Relaxed structures: Rh2Ni5Al7

One point defect at a time was put into Rh2Ni5Al7: Al vacancy (site 2 of 4); Al vacancy (site 4 of 4); Al-on-Ni antisite (site 2 of 3). The perfect cell has 28 atoms. Its lattice was held, and the atoms relaxed.

Rh2Ni5Al7 (P2/m), relaxed in r2SCAN (our DFT code):
{"group": "P2/m", "cell": {"a": 6.545, "b": 2.886, "c": 9.131, "beta": 97.4}, "sites": [["Al", "1e", 0.5, 0.5, 0], ["Al", "2n", 0.0649, 0.5, 0.8606], ["Al", "2n", 0.2087, 0.5, 0.5629], ["Al", "2n", 0.3483, 0.5, 0.2873], ["Ni", "1g", 0.5, 0, 0.5], ["Ni", "2m", 0.0659, 0, 0.3525], ["Ni", "2m", 0.2181, 0, 0.0711], ["Rh", "2m", 0.3559, 0, 0.7815]]}

Rh2Ni5Al7 (P2/m), relaxed in PBEsol (our DFT code):
{"group": "P2/m", "cell": {"a": 6.54, "b": 2.883, "c": 9.123, "beta": 97.4}, "sites": [["Al", "1e", 0.5, 0.5, 0], ["Al", "2n", 0.0651, 0.5, 0.8608], ["Al", "2n", 0.2088, 0.5, 0.5628], ["Al", "2n", 0.3486, 0.5, 0.2874], ["Ni", "1g", 0.5, 0, 0.5], ["Ni", "2m", 0.0654, 0, 0.3523], ["Ni", "2m", 0.2186, 0, 0.0714], ["Rh", "2m", 0.3556, 0, 0.7814]]}

Rh2Ni5Al7 (P2/m), relaxed in SOGGA (VASP):
{"group": "P2/m", "cell": {"a": 6.528, "b": 2.878, "c": 9.112, "beta": 97.42}, "sites": [["Al", "1e", 0.5, 0.5, 0], ["Al", "2n", 0.0652, 0.5, 0.8609], ["Al", "2n", 0.2089, 0.5, 0.5628], ["Al", "2n", 0.3485, 0.5, 0.2874], ["Ni", "1g", 0.5, 0, 0.5], ["Ni", "2m", 0.0649, 0, 0.3523], ["Ni", "2m", 0.2189, 0, 0.0714], ["Rh", "2m", 0.3557, 0, 0.7814]]}

A neutral Al vacancy (site 2 of 4) in Rh2Ni5Al7 (P2/m), 28-atom cell, relaxed in r2SCAN (our DFT code):
27
Lattice="0 -5.7727 0 6.5446 0 0.0475 -1.2423 2.8864 9.0463" pbc="T T T"
Al 3.257 -1.443 0.047
Al 3.236 -4.33 0.064
Ni 1.284 -2.884 0.658
Ni 1.284 -0.003 0.658
Al 5.929 -4.33 1.334
Al 5.879 -1.443 1.336
Rh 3.905 -2.895 2.014
Rh 3.905 0.008 2.014
Al 1.929 -1.443 2.612
Ni 0.026 -2.891 3.196
Ni 0.026 0.004 3.196
Al 4.638 -4.33 3.966
Al 4.66 -1.443 3.961
Ni 2.67 -2.889 4.546
Ni 2.67 0.002 4.546
Al 0.698 -1.443 5.099
Al 0.714 1.443 5.067
Ni 5.329 -2.887 5.872
Ni 5.329 0 5.872
Al 3.388 -1.443 6.458
Al 3.393 1.443 6.472
Rh 1.372 -2.888 7.098
Rh 1.372 0.001 7.098
Al -0.642 -1.443 7.78
Al -0.642 1.443 7.791
Ni 3.969 -2.88 8.447
Ni 3.969 -0.007 8.447

A neutral Al vacancy (site 2 of 4) in Rh2Ni5Al7 (P2/m), 28-atom cell, relaxed in PBEsol (our DFT code):
27
Lattice="0 -5.7661 0 6.5396 0 0.048 -1.2406 2.8831 9.0379" pbc="T T T"
Al 3.254 -1.442 0.046
Al 3.228 -4.325 0.068
Ni 1.285 -2.881 0.662
Ni 1.285 -0.002 0.662
Al 5.928 -4.325 1.335
Al 5.874 -1.442 1.333
Rh 3.902 -2.892 2.013
Rh 3.902 0.009 2.013
Al 1.928 -1.442 2.611
Ni 0.025 -2.887 3.191
Ni 0.025 0.004 3.191
Al 4.631 -4.325 3.962
Al 4.657 -1.442 3.958
Ni 2.67 -2.886 4.54
Ni 2.67 0.003 4.54
Al 0.699 -1.442 5.094
Al 0.72 1.442 5.054
Ni 5.33 -2.885 5.869
Ni 5.33 0.002 5.869
Al 3.385 -1.442 6.452
Al 3.391 1.442 6.467
Rh 1.37 -2.885 7.089
Rh 1.37 0.002 7.089
Al -0.641 -1.442 7.775
Al -0.64 1.442 7.787
Ni 3.962 -2.874 8.439
Ni 3.962 -0.009 8.439

A neutral Al vacancy (site 2 of 4) in Rh2Ni5Al7 (P2/m), 28-atom cell, relaxed in SOGGA (VASP):
27
Lattice="0 -5.7551 0 6.5275 0 0.0461 -1.2409 2.8776 9.0268" pbc="T T T"
Al 3.247 -1.439 0.045
Al 3.227 -4.316 0.062
Ni 1.288 -2.881 0.667
Ni 1.288 0.003 0.667
Al 5.911 -4.316 1.328
Al 5.863 -1.439 1.33
Rh 3.892 -2.888 2.011
Rh 3.892 0.01 2.011
Al 1.924 -1.439 2.608
Ni 0.028 -2.887 3.184
Ni 0.028 0.009 3.184
Al 4.626 -4.316 3.957
Al 4.648 -1.439 3.951
Ni 2.661 -2.885 4.528
Ni 2.661 0.007 4.528
Al 0.695 -1.439 5.087
Al 0.713 1.439 5.054
Ni 5.32 -2.879 5.862
Ni 5.32 0.001 5.862
Al 3.376 -1.439 6.44
Al 3.382 1.439 6.457
Rh 1.364 -2.879 7.079
Rh 1.364 0.002 7.079
Al -0.642 -1.439 7.767
Al -0.641 1.439 7.781
Ni 3.949 -2.871 8.427
Ni 3.949 -0.007 8.427

A neutral Al vacancy (site 4 of 4) in Rh2Ni5Al7 (P2/m), 28-atom cell, relaxed in r2SCAN (our DFT code):
{"group": "C2/m", "cell": {"a": 18.262, "b": 5.773, "c": 6.545, "beta": 97.4}, "sites": [["Al", "2d", 0, 0.5, 0.5], ["Al", "4i", 0.0701, 0, 0.9312], ["Al", "4i", 0.0702, 0.5, 0.9351], ["Al", "4i", 0.1426, 0, 0.3506], ["Al", "4i", 0.1429, 0.5, 0.35], ["Al", "4i", 0.215, 0.5, 0.7864], ["Al", "4i", 0.2173, 0, 0.7896], ["Ni", "4f", 0.25, 0.25, 0.5], ["Ni", "8j", 0.035, 0.2474, 0.2147], ["Ni", "8j", 0.1771, 0.2491, 0.0685], ["Rh", "8j", 0.107, 0.2482, 0.6412]]}

A neutral Al vacancy (site 4 of 4) in Rh2Ni5Al7 (P2/m), 28-atom cell, relaxed in PBEsol (our DFT code):
{"group": "C2/m", "cell": {"a": 18.245, "b": 5.766, "c": 6.54, "beta": 97.4}, "sites": [["Al", "2d", 0, 0.5, 0.5], ["Al", "4i", 0.0699, 0, 0.931], ["Al", "4i", 0.07, 0.5, 0.9357], ["Al", "4i", 0.1423, 0, 0.3513], ["Al", "4i", 0.1429, 0.5, 0.3504], ["Al", "4i", 0.2152, 0.5, 0.7866], ["Al", "4i", 0.2174, 0, 0.7896], ["Ni", "4f", 0.25, 0.25, 0.5], ["Ni", "8j", 0.035, 0.2469, 0.2163], ["Ni", "8j", 0.177, 0.2489, 0.0686], ["Rh", "8j", 0.107, 0.2482, 0.642]]}

A neutral Al vacancy (site 4 of 4) in Rh2Ni5Al7 (P2/m), 28-atom cell, relaxed in SOGGA (VASP):
{"group": "C2/m", "cell": {"a": 18.223, "b": 5.755, "c": 6.528, "beta": 97.42}, "sites": [["Al", "2d", 0, 0.5, 0.5], ["Al", "4i", 0.0699, 0.5, 0.9359], ["Al", "4i", 0.07, 0, 0.9318], ["Al", "4i", 0.1426, 0, 0.3514], ["Al", "4i", 0.1429, 0.5, 0.3506], ["Al", "4i", 0.2151, 0.5, 0.7865], ["Al", "4i", 0.2173, 0, 0.7895], ["Ni", "4f", 0.25, 0.25, 0.5], ["Ni", "8j", 0.0348, 0.246, 0.2176], ["Ni", "8j", 0.177, 0.2492, 0.0683], ["Rh", "8j", 0.1068, 0.2478, 0.6419]]}

A neutral Al-on-Ni antisite (site 2 of 3) in Rh2Ni5Al7 (P2/m), 28-atom cell, relaxed in r2SCAN (our DFT code):
{"group": "C2/m", "cell": {"a": 18.262, "b": 5.773, "c": 6.545, "beta": 97.4}, "sites": [["Al", "2c", 0, 0, 0.5], ["Al", "4f", 0.25, 0.25, 0.5], ["Al", "8j", 0.033, 0.2595, 0.1978], ["Al", "8j", 0.1111, 0.2587, 0.6558], ["Al", "8j", 0.1799, 0.2484, 0.0654], ["Ni", "2d", 0, 0.5, 0.5], ["Ni", "4i", 0.0723, 0, 0.923], ["Ni", "4i", 0.0756, 0.5, 0.928], ["Ni", "4i", 0.2153, 0, 0.7838], ["Ni", "4i", 0.2169, 0.5, 0.7867], ["Rh", "4i", 0.1381, 0, 0.3571], ["Rh", "4i", 0.1417, 0.5, 0.3542]]}

A neutral Al-on-Ni antisite (site 2 of 3) in Rh2Ni5Al7 (P2/m), 28-atom cell, relaxed in PBEsol (our DFT code):
{"group": "C2/m", "cell": {"a": 18.245, "b": 5.766, "c": 6.54, "beta": 97.4}, "sites": [["Al", "2c", 0, 0, 0.5], ["Al", "4f", 0.25, 0.25, 0.5], ["Al", "8j", 0.033, 0.2596, 0.1976], ["Al", "8j", 0.1113, 0.2588, 0.6558], ["Al", "8j", 0.1799, 0.2482, 0.0656], ["Ni", "2d", 0, 0.5, 0.5], ["Ni", "4i", 0.0723, 0, 0.9232], ["Ni", "4i", 0.0757, 0.5, 0.9281], ["Ni", "4i", 0.2154, 0, 0.7837], ["Ni", "4i", 0.217, 0.5, 0.7866], ["Rh", "4i", 0.1379, 0, 0.3572], ["Rh", "4i", 0.1417, 0.5, 0.354]]}

A neutral Al-on-Ni antisite (site 2 of 3) in Rh2Ni5Al7 (P2/m), 28-atom cell, relaxed in SOGGA (VASP):
{"group": "C2/m", "cell": {"a": 18.223, "b": 5.755, "c": 6.528, "beta": 97.42}, "sites": [["Al", "2c", 0, 0, 0.5], ["Al", "4f", 0.25, 0.25, 0.5], ["Al", "8j", 0.033, 0.2594, 0.1979], ["Al", "8j", 0.1112, 0.2585, 0.6557], ["Al", "8j", 0.18, 0.2484, 0.0655], ["Ni", "2d", 0, 0.5, 0.5], ["Ni", "4i", 0.0725, 0, 0.9244], ["Ni", "4i", 0.0757, 0.5, 0.9285], ["Ni", "4i", 0.2154, 0, 0.7832], ["Ni", "4i", 0.2169, 0.5, 0.786], ["Rh", "4i", 0.1382, 0, 0.3569], ["Rh", "4i", 0.1416, 0.5, 0.3539]]}
